Relaxed structures: InGa7Te2Se6

Hydrostatic pressure was applied to InGa7Te2Se6. The atoms and the lattice relaxed at each pressure.

InGa7Te2Se6 (P3m1), relaxed in r2SCAN+D3(BJ) (VASP):
{"group": "P3m1", "cell": {"a": 3.861, "c": 32.876}, "sites": [["Ga", "1b", "1/3", "2/3", 0.1686], ["Ga", "1b", "1/3", "2/3", 0.5885], ["Ga", "1b", "1/3", "2/3", 0.6626], ["Ga", "1c", "2/3", "1/3", 0.3478], ["Ga", "1c", "2/3", "1/3", 0.4215], ["Ga", "1c", "2/3", "1/3", 0.8293], ["Ga", "1c", "2/3", "1/3", 0.9033], ["In", "1b", "1/3", "2/3", 0.0896], ["Se", "1b", "1/3", "2/3", 0.4552], ["Se", "1b", "1/3", "2/3", 0.7957], ["Se", "1b", "1/3", "2/3", 0.9371], ["Se", "1c", "2/3", "1/3", 0.2027], ["Se", "1c", "2/3", "1/3", 0.5549], ["Se", "1c", "2/3", "1/3", 0.6963], ["Te", "1b", "1/3", "2/3", 0.3067], ["Te", "1c", "2/3", "1/3", 0.0403]]}

InGa7Te2Se6 (P3m1), relaxed in rev-vdW-DF2 (Quantum ESPRESSO):
{"group": "P3m1", "cell": {"a": 3.896, "c": 32.823}, "sites": [["Ga", "1b", "1/3", "2/3", 0.169], ["Ga", "1b", "1/3", "2/3", 0.5879], ["Ga", "1b", "1/3", "2/3", 0.6626], ["Ga", "1c", "2/3", "1/3", 0.3473], ["Ga", "1c", "2/3", "1/3", 0.4217], ["Ga", "1c", "2/3", "1/3", 0.8293], ["Ga", "1c", "2/3", "1/3", 0.9041], ["In", "1b", "1/3", "2/3", 0.0892], ["Se", "1b", "1/3", "2/3", 0.4562], ["Se", "1b", "1/3", "2/3", 0.795], ["Se", "1b", "1/3", "2/3", 0.9387], ["Se", "1c", "2/3", "1/3", 0.2038], ["Se", "1c", "2/3", "1/3", 0.5535], ["Se", "1c", "2/3", "1/3", 0.6971], ["Te", "1b", "1/3", "2/3", 0.3055], ["Te", "1c", "2/3", "1/3", 0.0391]]}

InGa7Te2Se6 (P3m1), relaxed in BEEF-vdW (VASP):
{"group": "P3m1", "cell": {"a": 3.96, "c": 34.99}, "sites": [["Ga", "1b", "1/3", "2/3", 0.1668], ["Ga", "1b", "1/3", "2/3", 0.5905], ["Ga", "1b", "1/3", "2/3", 0.6618], ["Ga", "1c", "2/3", "1/3", 0.3488], ["Ga", "1c", "2/3", "1/3", 0.4198], ["Ga", "1c", "2/3", "1/3", 0.8304], ["Ga", "1c", "2/3", "1/3", 0.9017], ["In", "1b", "1/3", "2/3", 0.0906], ["Se", "1b", "1/3", "2/3", 0.4521], ["Se", "1b", "1/3", "2/3", 0.7984], ["Se", "1b", "1/3", "2/3", 0.9339], ["Se", "1c", "2/3", "1/3", 0.1993], ["Se", "1c", "2/3", "1/3", 0.5584], ["Se", "1c", "2/3", "1/3", 0.694], ["Te", "1b", "1/3", "2/3", 0.3097], ["Te", "1c", "2/3", "1/3", 0.0439]]}

InGa7Te2Se6 (P3m1), at 2 GPa, relaxed in r2SCAN+D3(BJ) (VASP):
{"group": "P3m1", "cell": {"a": 3.815, "c": 31.812}, "sites": [["Ga", "1b", "1/3", "2/3", 0.1695], ["Ga", "1b", "1/3", "2/3", 0.5878], ["Ga", "1b", "1/3", "2/3", 0.6636], ["Ga", "1c", "2/3", "1/3", 0.3471], ["Ga", "1c", "2/3", "1/3", 0.4226], ["Ga", "1c", "2/3", "1/3", 0.8284], ["Ga", "1c", "2/3", "1/3", 0.9041], ["In", "1b", "1/3", "2/3", 0.0886], ["Se", "1b", "1/3", "2/3", 0.4577], ["Se", "1b", "1/3", "2/3", 0.7934], ["Se", "1b", "1/3", "2/3", 0.9393], ["Se", "1c", "2/3", "1/3", 0.2049], ["Se", "1c", "2/3", "1/3", 0.5528], ["Se", "1c", "2/3", "1/3", 0.6986], ["Te", "1b", "1/3", "2/3", 0.3044], ["Te", "1c", "2/3", "1/3", 0.0373]]}

InGa7Te2Se6 (P3m1), at 2 GPa, relaxed in rev-vdW-DF2 (Quantum ESPRESSO):
{"group": "P3m1", "cell": {"a": 3.84, "c": 31.778}, "sites": [["Ga", "1b", "1/3", "2/3", 0.1702], ["Ga", "1b", "1/3", "2/3", 0.5874], ["Ga", "1b", "1/3", "2/3", 0.6638], ["Ga", "1c", "2/3", "1/3", 0.3466], ["Ga", "1c", "2/3", "1/3", 0.4227], ["Ga", "1c", "2/3", "1/3", 0.8281], ["Ga", "1c", "2/3", "1/3", 0.9045], ["In", "1b", "1/3", "2/3", 0.0886], ["Se", "1b", "1/3", "2/3", 0.4586], ["Se", "1b", "1/3", "2/3", 0.7923], ["Se", "1b", "1/3", "2/3", 0.9406], ["Se", "1c", "2/3", "1/3", 0.2063], ["Se", "1c", "2/3", "1/3", 0.5516], ["Se", "1c", "2/3", "1/3", 0.6997], ["Te", "1b", "1/3", "2/3", 0.303], ["Te", "1c", "2/3", "1/3", 0.0361]]}

InGa7Te2Se6 (P3m1), at 2 GPa, relaxed in BEEF-vdW (VASP):
{"group": "P3m1", "cell": {"a": 3.898, "c": 32.562}, "sites": [["Ga", "1b", "1/3", "2/3", 0.1695], ["Ga", "1b", "1/3", "2/3", 0.5878], ["Ga", "1b", "1/3", "2/3", 0.6636], ["Ga", "1c", "2/3", "1/3", 0.3469], ["Ga", "1c", "2/3", "1/3", 0.4224], ["Ga", "1c", "2/3", "1/3", 0.8284], ["Ga", "1c", "2/3", "1/3", 0.9042], ["In", "1b", "1/3", "2/3", 0.0886], ["Se", "1b", "1/3", "2/3", 0.4572], ["Se", "1b", "1/3", "2/3", 0.7938], ["Se", "1b", "1/3", "2/3", 0.9392], ["Se", "1c", "2/3", "1/3", 0.2047], ["Se", "1c", "2/3", "1/3", 0.5531], ["Se", "1c", "2/3", "1/3", 0.6984], ["Te", "1b", "1/3", "2/3", 0.3046], ["Te", "1c", "2/3", "1/3", 0.0378]]}

InGa7Te2Se6 (P3m1), at 4 GPa, relaxed in r2SCAN+D3(BJ) (VASP):
{"group": "P3m1", "cell": {"a": 3.774, "c": 31.199}, "sites": [["Ga", "1b", "1/3", "2/3", 0.1703], ["Ga", "1b", "1/3", "2/3", 0.5871], ["Ga", "1b", "1/3", "2/3", 0.6638], ["Ga", "1c", "2/3", "1/3", 0.3467], ["Ga", "1c", "2/3", "1/3", 0.423], ["Ga", "1c", "2/3", "1/3", 0.8279], ["Ga", "1c", "2/3", "1/3", 0.9046], ["In", "1b", "1/3", "2/3", 0.0885], ["Se", "1b", "1/3", "2/3", 0.459], ["Se", "1b", "1/3", "2/3", 0.7921], ["Se", "1b", "1/3", "2/3", 0.9406], ["Se", "1c", "2/3", "1/3", 0.2065], ["Se", "1c", "2/3", "1/3", 0.5513], ["Se", "1c", "2/3", "1/3", 0.6997], ["Te", "1b", "1/3", "2/3", 0.303], ["Te", "1c", "2/3", "1/3", 0.036]]}

InGa7Te2Se6 (P3m1), at 4 GPa, relaxed in rev-vdW-DF2 (Quantum ESPRESSO):
{"group": "P3m1", "cell": {"a": 3.79, "c": 31.218}, "sites": [["Ga", "1b", "1/3", "2/3", 0.1709], ["Ga", "1b", "1/3", "2/3", 0.5869], ["Ga", "1b", "1/3", "2/3", 0.6639], ["Ga", "1c", "2/3", "1/3", 0.3465], ["Ga", "1c", "2/3", "1/3", 0.4233], ["Ga", "1c", "2/3", "1/3", 0.8274], ["Ga", "1c", "2/3", "1/3", 0.9045], ["In", "1b", "1/3", "2/3", 0.0886], ["Se", "1b", "1/3", "2/3", 0.4602], ["Se", "1b", "1/3", "2/3", 0.7907], ["Se", "1b", "1/3", "2/3", 0.9417], ["Se", "1c", "2/3", "1/3", 0.2081], ["Se", "1c", "2/3", "1/3", 0.5501], ["Se", "1c", "2/3", "1/3", 0.7008], ["Te", "1b", "1/3", "2/3", 0.3018], ["Te", "1c", "2/3", "1/3", 0.0344]]}

InGa7Te2Se6 (P3m1), at 4 GPa, relaxed in BEEF-vdW (VASP):
{"group": "P3m1", "cell": {"a": 3.847, "c": 31.783}, "sites": [["Ga", "1b", "1/3", "2/3", 0.1703], ["Ga", "1b", "1/3", "2/3", 0.5872], ["Ga", "1b", "1/3", "2/3", 0.6641], ["Ga", "1c", "2/3", "1/3", 0.3467], ["Ga", "1c", "2/3", "1/3", 0.4233], ["Ga", "1c", "2/3", "1/3", 0.8275], ["Ga", "1c", "2/3", "1/3", 0.9044], ["In", "1b", "1/3", "2/3", 0.0882], ["Se", "1b", "1/3", "2/3", 0.4592], ["Se", "1b", "1/3", "2/3", 0.7918], ["Se", "1b", "1/3", "2/3", 0.9405], ["Se", "1c", "2/3", "1/3", 0.2066], ["Se", "1c", "2/3", "1/3", 0.5514], ["Se", "1c", "2/3", "1/3", 0.6999], ["Te", "1b", "1/3", "2/3", 0.303], ["Te", "1c", "2/3", "1/3", 0.0358]]}

InGa7Te2Se6 (P3m1), at 6 GPa, relaxed in r2SCAN+D3(BJ) (VASP):
{"group": "P3m1", "cell": {"a": 3.737, "c": 30.785}, "sites": [["Ga", "1b", "1/3", "2/3", 0.1706], ["Ga", "1b", "1/3", "2/3", 0.5866], ["Ga", "1b", "1/3", "2/3", 0.6638], ["Ga", "1c", "2/3", "1/3", 0.3466], ["Ga", "1c", "2/3", "1/3", 0.4235], ["Ga", "1c", "2/3", "1/3", 0.8277], ["Ga", "1c", "2/3", "1/3", 0.9049], ["In", "1b", "1/3", "2/3", 0.0884], ["Se", "1b", "1/3", "2/3", 0.46], ["Se", "1b", "1/3", "2/3", 0.7912], ["Se", "1b", "1/3", "2/3", 0.9416], ["Se", "1c", "2/3", "1/3", 0.2075], ["Se", "1c", "2/3", "1/3", 0.5502], ["Se", "1c", "2/3", "1/3", 0.7005], ["Te", "1b", "1/3", "2/3", 0.3021], ["Te", "1c", "2/3", "1/3", 0.0348]]}

InGa7Te2Se6 (P3m1), at 6 GPa, relaxed in rev-vdW-DF2 (Quantum ESPRESSO):
{"group": "P3m1", "cell": {"a": 3.748, "c": 30.83}, "sites": [["Ga", "1b", "1/3", "2/3", 0.1712], ["Ga", "1b", "1/3", "2/3", 0.5867], ["Ga", "1b", "1/3", "2/3", 0.6641], ["Ga", "1c", "2/3", "1/3", 0.3465], ["Ga", "1c", "2/3", "1/3", 0.4236], ["Ga", "1c", "2/3", "1/3", 0.8272], ["Ga", "1c", "2/3", "1/3", 0.9046], ["In", "1b", "1/3", "2/3", 0.0885], ["Se", "1b", "1/3", "2/3", 0.4612], ["Se", "1b", "1/3", "2/3", 0.7898], ["Se", "1b", "1/3", "2/3", 0.9425], ["Se", "1c", "2/3", "1/3", 0.209], ["Se", "1c", "2/3", "1/3", 0.5493], ["Se", "1c", "2/3", "1/3", 0.7017], ["Te", "1b", "1/3", "2/3", 0.3009], ["Te", "1c", "2/3", "1/3", 0.0333]]}

InGa7Te2Se6 (P3m1), at 6 GPa, relaxed in BEEF-vdW (VASP):
{"group": "P3m1", "cell": {"a": 3.797, "c": 31.342}, "sites": [["Ga", "1b", "1/3", "2/3", 0.171], ["Ga", "1b", "1/3", "2/3", 0.587], ["Ga", "1b", "1/3", "2/3", 0.6643], ["Ga", "1c", "2/3", "1/3", 0.3466], ["Ga", "1c", "2/3", "1/3", 0.4236], ["Ga", "1c", "2/3", "1/3", 0.827], ["Ga", "1c", "2/3", "1/3", 0.9044], ["In", "1b", "1/3", "2/3", 0.0884], ["Se", "1b", "1/3", "2/3", 0.4604], ["Se", "1b", "1/3", "2/3", 0.7905], ["Se", "1b", "1/3", "2/3", 0.9414], ["Se", "1c", "2/3", "1/3", 0.208], ["Se", "1c", "2/3", "1/3", 0.5504], ["Se", "1c", "2/3", "1/3", 0.701], ["Te", "1b", "1/3", "2/3", 0.3019], ["Te", "1c", "2/3", "1/3", 0.0342]]}
